Relaxed structures from a DFT study of Mo on B's site in BN (F-43m)

They can include metastable forms and reference structures, such as a clean host or a free molecule. Learned potentials proposed many of the starting structures, and made any amorphous part.

A periodic cell (B139MoN140, charge +1, atomic moments summing to 1.9 μB), relaxed in r2SCAN:
280
Lattice="0 -10.829 -7.2194 10.829 7.2194 0 7.2194 0 10.829" pbc="T T T"
N 2.75 -8.082 -6.312
N 1.079 -9.75 -6.142
N 9.75 -4.687 -6.143
B 3.633 -9.015 -5.403
B 1.817 -7.196 -5.406
B 5.416 -7.22 -5.412
B 7.198 -5.425 -5.404
B 8.96 -3.626 -5.351
B 10.846 -1.739 -5.351
N 2.747 -9.921 -4.471
N 0.908 -8.079 -4.473
N 4.52 -8.119 -4.505
N 2.715 -6.309 -4.51
N 6.311 -6.322 -4.505
N 4.516 -4.51 -4.514
N 8.082 -4.518 -4.473
N 6.317 -2.705 -4.513
N 9.927 -2.708 -4.509
B 1.814 -9.012 -3.587
B 3.613 -7.215 -3.607
B 7.218 -7.224 -3.604
B 1.808 -5.413 -3.611
B 5.412 -5.414 -3.607
B 9.013 -5.426 -3.586
B 3.616 -3.611 -3.615
B 7.2 -3.608 -3.59
B 10.827 -3.609 -3.6
B 9.018 -1.797 -3.602
B 10.828 0.022 -3.59
N 2.71 -8.114 -2.7
N 6.319 -8.124 -2.703
N 4.513 -6.316 -2.707
N 8.118 -6.322 -2.698
N 2.714 -4.518 -2.712
N 6.309 -4.51 -2.7
N 9.924 -4.514 -2.705
N 4.522 -2.711 -2.713
N 8.119 -2.704 -2.704
N 11.729 -2.704 -2.708
N 6.318 -0.902 -2.709
N 9.923 -0.897 -2.704
N 8.12 0.902 -2.709
N 11.731 0.915 -2.697
B 3.609 -9.021 -1.805
B 5.415 -7.215 -1.808
B 3.613 -5.417 -1.805
B 7.217 -5.41 -1.803
B 10.829 -5.416 -1.802
B 1.816 -3.631 -1.816
B 5.417 -3.612 -1.801
B 9.022 -3.607 -1.801
B 12.628 -3.61 -1.807
B 3.634 -1.816 -1.816
B 7.219 -1.802 -1.802
B 10.825 -1.801 -1.802
B 5.419 0 -1.807
B 9.02 0.002 -1.802
B 12.632 0.007 -1.799
B 7.218 1.802 -1.807
B 10.826 1.808 -1.801
N 1.076 -1.077 -1.077
N 4.508 -8.114 -0.909
N 8.124 -8.122 -0.903
N 2.705 -6.312 -0.901
N 6.318 -6.309 -0.911
N 9.927 -6.318 -0.902
N 4.52 -4.52 -0.902
N 8.123 -4.51 -0.902
N 11.729 -4.512 -0.904
N 2.747 -2.746 -0.908
N 6.318 -2.706 -0.901
N 9.926 -2.706 -0.903
N 13.524 -2.705 -0.914
N 4.516 -0.905 -0.904
N 8.12 -0.901 -0.901
N 11.727 -0.898 -0.904
N 6.316 0.9 -0.903
N 9.923 0.904 -0.902
N 8.117 2.703 -0.904
N 11.732 2.709 -0.902
N 9.927 4.508 -0.901
B 5.404 -9.013 -0.022
B 3.605 -7.213 -0.003
B 7.221 -7.199 -0.02
B 5.419 -5.412 -0.003
B 9.027 -5.411 -0.001
B 12.631 -5.416 -0.003
B 3.63 -3.629 0.001
B 7.221 -3.608 0.001
B 10.828 -3.608 -0.001
B 14.416 -3.61 -0.023
B 1.868 -1.868 -0.017
B 5.419 -1.807 0.002
B 9.023 -1.804 0.001
B 12.625 -1.801 -0.005
Mo 0 0 0
B 3.62 -0.002 0
B 7.219 -0.001 0.001
B 10.824 0.002 0
B 5.413 1.799 -0.001
B 9.02 1.801 0.001
B 12.632 1.805 0.002
B 7.198 3.588 -0.001
B 10.827 3.601 0.002
B 8.959 5.35 0.016
N 6.311 -8.082 0.863
N 4.507 -6.307 0.898
N 8.125 -6.313 0.899
N 11.731 -6.317 0.9
N 2.706 -4.512 0.904
N 6.319 -4.511 0.903
N 9.928 -4.51 0.9
N 13.532 -4.513 0.897
N 4.516 -2.71 0.905
N 8.122 -2.707 0.902
N 11.73 -2.705 0.899
N 15.3 -2.701 0.861
N 2.711 -0.901 0.902
N 6.317 -0.904 0.904
N 9.925 -0.902 0.902
N 13.525 -0.895 0.895
N 4.512 0.9 0.905
N 8.119 0.901 0.904
N 11.726 0.906 0.902
N 6.306 2.695 0.903
N 9.921 2.705 0.905
N 8.08 4.471 0.908
N 11.728 4.51 0.901
B 7.203 -8.961 1.741
B 16.18 -3.593 1.739
B 5.404 -7.195 1.793
B 9.032 -7.211 1.798
B 7.222 -5.41 1.802
B 10.831 -5.411 1.8
B 5.418 -3.61 1.807
B 9.026 -3.608 1.803
B 12.63 -3.609 1.8
B 3.618 -1.812 1.812
B 7.221 -1.806 1.806
B 10.827 -1.804 1.803
B 14.414 -1.792 1.791
B 5.418 -0.004 1.808
B 9.024 -0.002 1.805
B 12.625 0.006 1.803
B 7.215 1.796 1.807
B 10.826 1.802 1.807
B 14.434 1.81 1.806
B 9.011 3.585 1.818
B 12.636 3.603 1.811
B 1.869 0.017 1.87
B 10.81 5.351 1.869
N 6.143 -9.753 2.531
N 8.122 -8.118 2.707
N 6.316 -6.313 2.704
N 9.932 -6.313 2.704
N 4.511 -4.511 2.707
N 8.124 -4.512 2.705
N 11.734 -4.511 2.703
N 15.337 -4.51 2.707
N 6.319 -2.709 2.708
N 9.928 -2.707 2.705
N 13.534 -2.704 2.702
N 4.516 -0.905 2.712
N 8.122 -0.904 2.708
N 11.73 -0.901 2.705
N 15.301 -0.861 2.699
N 6.316 0.898 2.711
N 9.925 0.901 2.709
N 13.524 0.914 2.706
N 8.115 2.696 2.714
N 11.728 2.707 2.711
N 9.919 4.472 2.748
N 13.535 4.512 2.708
N 11.728 6.319 2.711
B 9.09 -8.96 3.626
B 7.22 -7.209 3.607
B 10.851 -7.199 3.608
B 5.413 -5.41 3.609
B 9.028 -5.412 3.605
B 12.637 -5.41 3.606
B 7.221 -3.61 3.608
B 10.831 -3.609 3.604
B 14.43 -3.608 3.607
B 5.418 -1.809 3.611
B 9.026 -1.806 3.607
B 12.632 -1.802 3.606
B 16.18 -1.74 3.59
B 3.631 -0.001 3.631
B 7.221 -0.005 3.611
B 10.829 0 3.609
B 14.418 0.023 3.607
B 5.421 1.803 3.616
B 9.023 1.796 3.615
B 12.629 1.808 3.611
B 10.827 3.589 3.632
B 14.439 3.608 3.611
B 12.638 5.408 3.619
N 8.125 -6.317 4.509
N 11.744 -6.307 4.511
N 6.317 -4.513 4.509
N 9.931 -4.513 4.507
N 13.538 -4.511 4.512
N 4.511 -2.709 4.511
N 8.124 -2.71 4.51
N 11.735 -2.708 4.506
N 15.338 -2.708 4.508
N 6.318 -0.906 4.513
N 9.929 -0.904 4.51
N 13.536 -0.899 4.508
N 17.148 -0.898 4.508
N 4.522 0.902 4.524
N 8.122 0.897 4.514
N 11.732 0.902 4.511
N 15.338 0.908 4.512
N 9.927 2.695 4.523
N 13.535 2.709 4.513
N 11.732 4.509 4.516
N 13.538 6.315 4.515
B 7.219 -5.416 5.409
B 10.836 -5.408 5.412
B 5.413 -3.612 5.41
B 9.028 -3.615 5.405
B 12.634 -3.607 5.412
B 7.221 -1.809 5.41
B 10.835 -1.806 5.405
B 14.432 -1.798 5.417
B 5.419 -0.003 5.417
B 9.027 -0.003 5.411
B 12.638 0.002 5.409
B 16.237 0.01 5.418
B 7.223 1.803 5.414
B 10.831 1.8 5.418
B 14.437 1.809 5.415
B 9.026 3.605 5.419
B 12.635 3.609 5.417
B 14.438 5.41 5.414
N 8.124 -4.523 6.304
N 6.316 -2.712 6.311
N 9.934 -2.714 6.305
N 8.125 -0.908 6.314
N 11.743 -0.903 6.304
N 15.341 -0.901 6.316
N 6.318 0.903 6.318
N 9.931 0.899 6.316
N 13.538 0.904 6.315
N 17.144 0.906 6.318
N 11.733 2.706 6.318
N 15.34 2.708 6.316
N 13.536 4.511 6.317
N 15.339 6.314 6.313
B 7.219 -3.632 7.196
B 9.038 -1.818 7.194
B 12.639 -1.803 7.214
B 7.222 -0.002 7.209
B 10.852 -0.002 7.198
B 14.437 0.003 7.219
B 9.032 1.807 7.212
B 12.638 1.806 7.217
B 16.239 1.805 7.218
B 10.832 3.61 7.217
B 14.437 3.608 7.217
B 16.239 5.408 7.21
N 8.128 -2.748 8.08
N 6.319 -0.902 8.117
N 9.968 -0.91 8.081
N 8.121 0.899 8.118
N 11.737 0.903 8.118
N 9.928 2.706 8.12
N 13.537 2.707 8.12
N 17.143 2.705 8.119
N 15.34 4.512 8.12
B 7.236 -1.869 8.959
B 9.089 -0.019 8.96
B 10.839 1.809 9.018
B 12.634 3.609 9.019
B 16.236 3.601 9.018
B 14.43 5.409 9.017
N 9.931 0.9 9.928
N 11.735 2.709 9.924
N 13.534 4.51 9.923

A periodic cell (B139MoN140, charge -1), relaxed in r2SCAN:
280
Lattice="0 -10.829 -7.2194 10.829 7.2194 0 7.2194 0 10.829" pbc="T T T"
N 2.764 -8.069 -6.309
N 1.107 -9.731 -6.097
N 9.762 -4.687 -6.143
B 3.631 -9.012 -5.397
B 1.822 -7.2 -5.403
B 5.419 -7.218 -5.409
B 7.209 -5.423 -5.404
B 9.002 -3.65 -5.386
B 10.872 -1.767 -5.354
N 2.762 -9.917 -4.456
N 0.911 -8.064 -4.46
N 4.525 -8.116 -4.5
N 2.72 -6.304 -4.509
N 6.312 -6.321 -4.503
N 4.521 -4.509 -4.516
N 8.08 -4.518 -4.469
N 6.32 -2.705 -4.517
N 9.932 -2.709 -4.503
B 1.817 -9.007 -3.591
B 3.616 -7.213 -3.606
B 7.218 -7.223 -3.602
B 1.812 -5.412 -3.612
B 5.416 -5.413 -3.608
B 9.013 -5.425 -3.594
B 3.621 -3.612 -3.618
B 7.207 -3.612 -3.597
B 10.827 -3.61 -3.611
B 9.028 -1.808 -3.612
B 10.834 0.025 -3.59
N 2.712 -8.108 -2.697
N 6.319 -8.122 -2.7
N 4.515 -6.313 -2.708
N 8.117 -6.324 -2.695
N 2.72 -4.519 -2.716
N 6.31 -4.509 -2.7
N 9.923 -4.514 -2.701
N 4.528 -2.713 -2.718
N 8.12 -2.704 -2.703
N 11.73 -2.7 -2.708
N 6.321 -0.903 -2.711
N 9.925 -0.895 -2.704
N 8.121 0.901 -2.709
N 11.732 0.922 -2.695
B 3.608 -9.016 -1.805
B 5.415 -7.212 -1.809
B 3.615 -5.414 -1.807
B 7.218 -5.409 -1.807
B 10.826 -5.415 -1.803
B 1.821 -3.626 -1.819
B 5.418 -3.612 -1.804
B 9.024 -3.608 -1.805
B 12.626 -3.606 -1.812
B 3.632 -1.819 -1.819
B 7.221 -1.804 -1.805
B 10.826 -1.799 -1.808
B 5.417 -0.003 -1.806
B 9.023 0.002 -1.804
B 12.633 0.012 -1.801
B 7.22 1.803 -1.805
B 10.829 1.815 -1.8
N 1.103 -1.121 -1.096
N 4.504 -8.108 -0.913
N 8.123 -8.123 -0.901
N 2.705 -6.307 -0.903
N 6.319 -6.302 -0.916
N 9.925 -6.319 -0.899
N 4.524 -4.521 -0.903
N 8.123 -4.509 -0.901
N 11.728 -4.511 -0.903
N 2.762 -2.758 -0.911
N 6.319 -2.707 -0.901
N 9.925 -2.704 -0.902
N 13.518 -2.702 -0.919
N 4.518 -0.908 -0.905
N 8.12 -0.901 -0.9
N 11.725 -0.894 -0.905
N 6.317 0.9 -0.902
N 9.923 0.907 -0.901
N 8.118 2.702 -0.902
N 11.735 2.711 -0.903
N 9.931 4.503 -0.899
B 5.399 -9.007 -0.022
B 3.603 -7.207 -0.005
B 7.217 -7.197 -0.022
B 5.418 -5.41 -0.006
B 9.026 -5.413 0.001
B 12.632 -5.414 0
B 3.629 -3.626 -0.005
B 7.221 -3.608 0
B 10.828 -3.607 -0.003
B 14.413 -3.603 -0.025
B 1.847 -1.863 -0.038
B 5.415 -1.806 0.001
B 9.024 -1.802 -0.001
B 12.623 -1.797 -0.009
B 3.606 -0.005 0.003
B 7.218 0 0.002
B 10.824 0.007 -0.001
B 5.41 1.798 0.003
B 9.021 1.807 0.002
B 12.631 1.813 0
B 7.203 3.593 0.006
B 10.827 3.614 0.003
B 9 5.384 0.042
N 6.306 -8.062 0.844
N 15.281 -2.694 0.841
N 4.502 -6.299 0.894
N 8.124 -6.312 0.9
N 11.73 -6.318 0.902
N 2.705 -4.508 0.903
N 6.319 -4.51 0.902
N 9.928 -4.509 0.901
N 13.53 -4.511 0.897
N 4.517 -2.71 0.905
N 8.123 -2.706 0.903
N 11.728 -2.702 0.898
N 2.706 -0.901 0.902
N 6.318 -0.903 0.905
N 9.925 -0.9 0.902
N 13.518 -0.888 0.89
N 4.513 0.9 0.91
N 8.118 0.901 0.906
N 11.724 0.91 0.901
N 6.305 2.694 0.906
N 9.919 2.705 0.908
N 8.077 4.468 0.911
N 11.727 4.507 0.9
B 7.166 -8.968 1.747
B 5.398 -7.193 1.788
B 9.024 -7.224 1.808
B 7.22 -5.414 1.803
B 10.83 -5.413 1.802
B 5.415 -3.608 1.806
B 9.026 -3.609 1.804
B 12.633 -3.606 1.799
B 16.176 -3.567 1.753
B 3.606 -1.802 1.804
B 7.22 -1.805 1.806
B 10.828 -1.802 1.802
B 14.413 -1.784 1.785
B 5.413 -0.002 1.809
B 9.022 0.001 1.806
B 12.623 0.012 1.8
B 7.213 1.799 1.811
B 10.822 1.81 1.807
B 14.429 1.817 1.802
B 9.011 3.595 1.818
B 12.625 3.616 1.804
B 10.788 5.383 1.839
B 1.849 0.039 1.866
N 6.082 -9.707 2.485
N 8.116 -8.123 2.712
N 6.313 -6.312 2.702
N 9.932 -6.314 2.704
N 4.509 -4.508 2.706
N 8.124 -4.511 2.705
N 11.734 -4.509 2.702
N 15.336 -4.504 2.708
N 6.32 -2.708 2.708
N 9.928 -2.706 2.705
N 13.533 -2.699 2.697
N 4.517 -0.904 2.714
N 8.123 -0.903 2.709
N 11.729 -0.897 2.703
N 15.283 -0.84 2.693
N 6.316 0.898 2.714
N 9.923 0.902 2.71
N 13.517 0.923 2.705
N 8.113 2.694 2.718
N 11.724 2.709 2.711
N 13.533 4.515 2.708
N 11.729 6.322 2.716
N 9.916 4.467 2.755
Mo 7.241 -10.751 3.539
B 7.219 -7.227 3.607
B 10.854 -7.199 3.614
B 5.413 -5.412 3.607
B 9.028 -5.417 3.605
B 12.644 -5.408 3.608
B 7.221 -3.611 3.608
B 10.834 -3.609 3.604
B 14.444 -3.607 3.606
B 5.416 -1.807 3.611
B 9.026 -1.806 3.609
B 12.636 -1.801 3.602
B 16.176 -1.753 3.564
B 3.631 0.005 3.634
B 7.219 -0.004 3.614
B 10.828 0.002 3.609
B 14.416 0.028 3.6
B 5.421 1.805 3.62
B 9.021 1.798 3.618
B 12.624 1.815 3.609
B 10.82 3.595 3.63
B 14.435 3.613 3.609
B 12.628 5.418 3.611
B 9.076 -8.987 3.663
N 8.127 -6.319 4.508
N 11.751 -6.302 4.511
N 6.317 -4.512 4.509
N 9.934 -4.514 4.505
N 13.54 -4.509 4.511
N 4.511 -2.708 4.511
N 8.125 -2.71 4.509
N 11.737 -2.706 4.503
N 15.338 -2.708 4.502
N 6.319 -0.906 4.515
N 9.929 -0.904 4.51
N 13.536 -0.896 4.504
N 17.15 -0.906 4.505
N 4.527 0.904 4.53
N 8.121 0.896 4.517
N 11.731 0.903 4.511
N 15.338 0.91 4.51
N 9.924 2.693 4.527
N 13.534 2.711 4.514
N 11.73 4.51 4.52
N 13.538 6.316 4.518
B 7.222 -5.422 5.406
B 10.841 -5.409 5.412
B 5.414 -3.608 5.413
B 9.031 -3.617 5.405
B 12.642 -3.607 5.409
B 7.222 -1.808 5.415
B 10.839 -1.808 5.404
B 14.444 -1.808 5.406
B 5.421 0 5.424
B 9.026 -0.005 5.418
B 12.642 0 5.405
B 16.247 -0.003 5.41
B 7.221 1.802 5.421
B 10.828 1.798 5.421
B 14.44 1.808 5.414
B 9.023 3.603 5.421
B 12.633 3.611 5.418
B 14.438 5.414 5.416
N 8.126 -4.527 6.299
N 6.318 -2.711 6.312
N 9.939 -2.716 6.3
N 8.127 -0.91 6.315
N 11.749 -0.903 6.299
N 15.344 -0.903 6.312
N 6.317 0.905 6.321
N 9.93 0.896 6.317
N 13.54 0.904 6.314
N 17.145 0.906 6.316
N 11.732 2.705 6.32
N 15.341 2.71 6.317
N 13.537 4.512 6.32
N 15.338 6.316 6.315
B 7.226 -3.631 7.196
B 9.041 -1.822 7.198
B 12.644 -1.806 7.209
B 7.221 -0.004 7.229
B 10.853 -0.009 7.199
B 14.442 -0.001 7.215
B 9.023 1.797 7.226
B 12.637 1.804 7.22
B 16.243 1.806 7.218
B 10.828 3.606 7.222
B 14.441 3.612 7.222
B 16.247 5.417 7.224
N 8.133 -2.761 8.066
N 6.321 -0.899 8.127
N 9.982 -0.914 8.069
N 8.116 0.893 8.124
N 11.739 0.9 8.118
N 9.927 2.702 8.126
N 13.539 2.708 8.121
N 17.145 2.705 8.118
N 15.343 4.514 8.125
B 7.263 -1.866 8.988
B 9.074 -0.056 8.988
B 10.831 1.798 9.029
B 12.636 3.609 9.024
B 16.247 3.61 9.03
B 14.44 5.418 9.028
N 9.937 0.893 9.935
N 11.737 2.709 9.926
N 13.535 4.511 9.925

A periodic cell (B139MoN140, atomic moments summing to 0.9 μB), relaxed in r2SCAN:
280
Lattice="0 -10.829 -7.2194 10.829 7.2194 0 7.2194 0 10.829" pbc="T T T"
N 2.762 -8.073 -6.307
N 1.115 -9.736 -6.104
N 9.755 -4.685 -6.146
B 3.639 -9.013 -5.395
B 1.822 -7.193 -5.403
B 5.419 -7.217 -5.409
B 7.202 -5.422 -5.402
B 8.974 -3.647 -5.368
B 10.864 -1.746 -5.345
N 2.762 -9.918 -4.453
N 0.912 -8.068 -4.461
N 4.525 -8.115 -4.499
N 2.719 -6.304 -4.507
N 6.311 -6.319 -4.502
N 4.519 -4.508 -4.514
N 8.076 -4.518 -4.465
N 6.317 -2.704 -4.513
N 9.928 -2.708 -4.505
B 1.819 -9.007 -3.581
B 3.616 -7.211 -3.604
B 7.218 -7.221 -3.601
B 1.81 -5.409 -3.609
B 5.414 -5.411 -3.605
B 9.012 -5.424 -3.588
B 3.618 -3.61 -3.614
B 7.202 -3.609 -3.592
B 10.825 -3.608 -3.605
B 9.021 -1.801 -3.606
B 10.831 0.027 -3.585
N 2.713 -8.107 -2.696
N 6.32 -8.12 -2.7
N 4.514 -6.312 -2.705
N 8.117 -6.321 -2.694
N 2.717 -4.516 -2.712
N 6.309 -4.507 -2.698
N 9.923 -4.512 -2.702
N 4.525 -2.711 -2.713
N 8.118 -2.703 -2.702
N 11.728 -2.701 -2.707
N 6.318 -0.901 -2.708
N 9.923 -0.894 -2.702
N 8.119 0.903 -2.707
N 11.732 0.922 -2.694
B 3.609 -9.017 -1.803
B 5.416 -7.211 -1.807
B 3.615 -5.412 -1.804
B 7.216 -5.408 -1.804
B 10.828 -5.415 -1.802
B 1.817 -3.624 -1.814
B 5.416 -3.611 -1.801
B 9.023 -3.606 -1.802
B 12.626 -3.607 -1.811
B 3.632 -1.816 -1.816
B 7.219 -1.802 -1.802
B 10.825 -1.797 -1.804
B 5.417 0 -1.805
B 9.02 0.004 -1.801
B 12.632 0.013 -1.798
B 7.218 1.804 -1.805
B 10.828 1.814 -1.798
N 1.072 -1.076 -1.072
N 4.505 -8.108 -0.91
N 8.125 -8.121 -0.903
N 2.705 -6.307 -0.901
N 6.319 -6.303 -0.912
N 9.927 -6.318 -0.901
N 4.521 -4.516 -0.9
N 8.123 -4.509 -0.901
N 11.729 -4.51 -0.904
N 2.75 -2.745 -0.908
N 6.318 -2.706 -0.899
N 9.925 -2.702 -0.902
N 13.519 -2.702 -0.919
N 4.518 -0.906 -0.902
N 8.119 -0.9 -0.899
N 11.725 -0.893 -0.904
N 6.316 0.901 -0.901
N 9.922 0.908 -0.9
N 8.116 2.704 -0.901
N 11.732 2.712 -0.9
N 9.928 4.504 -0.898
B 5.401 -9.009 -0.026
B 3.603 -7.207 -0.004
B 7.219 -7.197 -0.023
B 5.417 -5.409 -0.004
B 9.027 -5.412 0
B 12.631 -5.416 -0.002
B 3.626 -3.623 -0.001
B 7.221 -3.607 0.002
B 10.828 -3.606 -0.003
B 14.411 -3.606 -0.029
B 1.842 -1.854 -0.027
B 5.418 -1.805 0.003
B 9.023 -1.801 0.001
B 12.624 -1.797 -0.009
B 3.616 -0.004 0.004
B 7.218 0 0.003
B 10.823 0.008 0
B 5.412 1.801 0.003
B 9.019 1.806 0.003
B 12.631 1.812 0.002
B 7.2 3.593 0.004
B 10.826 3.609 0.004
B 8.984 5.365 0.029
N 15.285 -2.697 0.845
N 6.309 -8.071 0.852
N 4.505 -6.301 0.896
N 8.125 -6.313 0.9
N 11.73 -6.318 0.9
N 2.706 -4.509 0.904
N 6.319 -4.511 0.903
N 9.928 -4.508 0.9
N 13.529 -4.511 0.895
N 4.517 -2.709 0.906
N 8.123 -2.705 0.904
N 11.729 -2.702 0.897
N 2.713 -0.9 0.905
N 6.318 -0.903 0.907
N 9.925 -0.898 0.903
N 13.52 -0.889 0.892
N 4.516 0.901 0.91
N 8.118 0.902 0.907
N 11.724 0.91 0.902
N 6.307 2.697 0.907
N 9.919 2.706 0.908
N 8.078 4.473 0.911
N 11.726 4.507 0.903
B 7.186 -8.97 1.733
B 16.174 -3.584 1.733
B 5.401 -7.192 1.79
B 9.03 -7.219 1.801
B 7.222 -5.412 1.803
B 10.831 -5.412 1.8
B 5.417 -3.609 1.807
B 9.027 -3.608 1.804
B 12.631 -3.607 1.798
B 3.614 -1.807 1.81
B 7.221 -1.805 1.807
B 10.828 -1.801 1.802
B 14.41 -1.789 1.785
B 5.417 -0.003 1.812
B 9.022 0.001 1.807
B 12.623 0.011 1.801
B 7.214 1.799 1.811
B 10.824 1.808 1.808
B 14.431 1.814 1.805
B 9.01 3.593 1.819
B 12.63 3.61 1.808
B 10.797 5.365 1.846
B 1.874 0.026 1.876
N 6.105 -9.736 2.491
N 8.119 -8.127 2.71
N 6.316 -6.314 2.703
N 9.933 -6.314 2.705
N 4.511 -4.511 2.707
N 8.125 -4.512 2.706
N 11.733 -4.509 2.702
N 15.334 -4.507 2.705
N 6.321 -2.71 2.709
N 9.929 -2.705 2.705
N 13.531 -2.701 2.698
N 4.519 -0.905 2.717
N 8.123 -0.903 2.71
N 11.729 -0.898 2.704
N 15.29 -0.851 2.694
N 6.317 0.899 2.716
N 9.924 0.903 2.71
N 13.52 0.92 2.705
N 8.114 2.697 2.718
N 11.725 2.71 2.713
N 13.535 4.512 2.71
N 11.729 6.322 2.716
N 9.916 4.474 2.753
Mo 7.217 -10.725 3.607
B 9.097 -8.97 3.644
B 7.222 -7.221 3.606
B 10.857 -7.196 3.612
B 5.414 -5.412 3.609
B 9.03 -5.414 3.606
B 12.641 -5.407 3.608
B 7.222 -3.611 3.609
B 10.833 -3.608 3.604
B 14.435 -3.606 3.605
B 5.419 -1.809 3.612
B 9.026 -1.806 3.609
B 12.633 -1.8 3.604
B 16.174 -1.748 3.571
B 3.636 0.003 3.64
B 7.22 -0.004 3.615
B 10.828 0.002 3.609
B 14.415 0.026 3.603
B 5.422 1.805 3.622
B 9.022 1.799 3.618
B 12.626 1.812 3.609
B 10.822 3.595 3.63
B 14.438 3.609 3.611
B 12.635 5.413 3.615
N 8.126 -6.318 4.509
N 11.749 -6.302 4.513
N 6.318 -4.514 4.51
N 9.933 -4.512 4.507
N 13.538 -4.508 4.512
N 4.512 -2.711 4.511
N 8.126 -2.71 4.51
N 11.736 -2.706 4.505
N 15.333 -2.707 4.505
N 6.319 -0.906 4.516
N 9.929 -0.903 4.511
N 13.535 -0.896 4.506
N 17.151 -0.904 4.504
N 4.527 0.904 4.532
N 8.122 0.898 4.517
N 11.731 0.904 4.512
N 15.338 0.907 4.511
N 9.926 2.696 4.525
N 13.534 2.708 4.513
N 11.73 4.51 4.518
N 13.539 6.316 4.519
B 7.221 -5.418 5.409
B 10.84 -5.406 5.413
B 5.414 -3.612 5.413
B 9.03 -3.615 5.407
B 12.638 -3.605 5.412
B 7.222 -1.809 5.413
B 10.837 -1.806 5.406
B 14.436 -1.801 5.412
B 5.422 -0.001 5.422
B 9.027 -0.003 5.415
B 12.637 0.001 5.408
B 16.241 0.003 5.416
B 7.222 1.805 5.418
B 10.828 1.8 5.418
B 14.438 1.807 5.415
B 9.025 3.605 5.419
B 12.634 3.609 5.416
B 14.439 5.409 5.415
N 8.125 -4.523 6.304
N 6.317 -2.712 6.312
N 9.937 -2.714 6.304
N 8.126 -0.909 6.313
N 11.746 -0.902 6.303
N 15.34 -0.901 6.315
N 6.319 0.904 6.319
N 9.932 0.897 6.316
N 13.537 0.903 6.315
N 17.145 0.907 6.318
N 11.732 2.705 6.317
N 15.34 2.708 6.316
N 13.535 4.51 6.318
N 15.338 6.315 6.312
B 7.223 -3.628 7.2
B 9.039 -1.818 7.198
B 12.64 -1.803 7.213
B 7.223 -0.003 7.216
B 10.851 -0.007 7.2
B 14.438 0.002 7.219
B 9.029 1.802 7.216
B 12.636 1.805 7.219
B 16.24 1.806 7.22
B 10.83 3.608 7.218
B 14.438 3.609 7.219
B 16.242 5.411 7.215
N 8.13 -2.748 8.079
N 6.318 -0.9 8.114
N 9.975 -0.913 8.076
N 8.122 0.897 8.115
N 11.738 0.901 8.118
N 9.928 2.704 8.122
N 13.537 2.707 8.12
N 17.144 2.706 8.12
N 15.34 4.512 8.12
B 7.248 -1.856 8.986
B 9.075 -0.042 8.978
B 10.836 1.804 9.022
B 12.636 3.61 9.021
B 16.241 3.607 9.024
B 14.435 5.414 9.02
N 9.939 0.897 9.932
N 11.738 2.71 9.926
N 13.534 4.512 9.924
